Crystal record: Ta3TiRu4 (Im-3m)

This crystal was modelled from TiRu (Pm-3m) by replacing 75% of the Ti by Ta in an ordered pattern.

Method
VASP relaxed the cell in r2SCAN, with PBE PAW potentials (Ti_sv, Ru_pv, Ta_pv), a 450 eV cutoff, Gaussian smearing of 0.1 eV. That geometry also served for RPA@r2SCAN (VASP). A copy was also relaxed with PBEsol (Quantum ESPRESSO) and the machine-learned potential SevenNet-0.

Computing times, on virtual CPUs of a shared Intel Xeon server
Method | k-points | One run
r2SCAN (VASP) | 9×9×9 | not given
r2SCAN (GPAW) | 9×9×9 | 8.5 min on 8 CPUs
PBEsol (Quantum ESPRESSO) | 9×9×9 | not given
RPA@r2SCAN (VASP) | n/a | not given
SevenNet-0 | n/a | under 1 s on 1 CPU
One run is the wall time to compute the 8-atom cell from scratch, at fixed geometry with those k-points, plus any analysis of its bands, orbitals and charges, which differs between methods. The RPA's time for a cell covers about twenty starts of its program, on the primitive cell and several k-meshes, which count as one run.

A machine-learned potential finds that this structure, once disturbed, distorts and gains at least 18 meV per atom. The RPA's numerical error is about 5 meV per atom in a crystal with a clear gap and 15 in one without, or at times three times that, so it doesn't resolve smaller differences. The density of states is a broadened average over interpolated bands, and can be 20% or more from the value at the Fermi level itself.

Structure
data_Ta3TiRu4
_symmetry_space_group_name_H-M 'Im-3m'
_symmetry_Int_Tables_number 229
_cell_length_a 6.277
_cell_length_b 6.277
_cell_length_c 6.277
_cell_angle_alpha 90
_cell_angle_beta 90
_cell_angle_gamma 90
loop_
_atom_site_label
_atom_site_fract_x
_atom_site_fract_y
_atom_site_fract_z
Ta1 0 0 0.5
Ti1 0 0 0
Ru1 0.25 0.25 0.25

Properties
Method | Formation energy (eV/atom) | Volume per atom (Å³) | Bulk modulus (GPa) | Density of states within 0.4 eV of E_F (states/eV per atom)
r2SCAN | −0.454 | 15.46 | n/a | 1.23
PBEsol | −0.393 | 15.17 | n/a | 1.25
RPA@r2SCAN | −0.417 | n/a | n/a | n/a
SevenNet-0 | −0.458 | 15.73 | 242 | n/a

It has no band gap in r2SCAN, and the states at the Fermi level are mainly Ru d and Ta d. The hybrid HSE06 in the program VASP has no result, as it failed a test of convergence.

Stability
At 0 K, SevenNet-0 finds no imaginary vibration in a supercell of 64 atoms.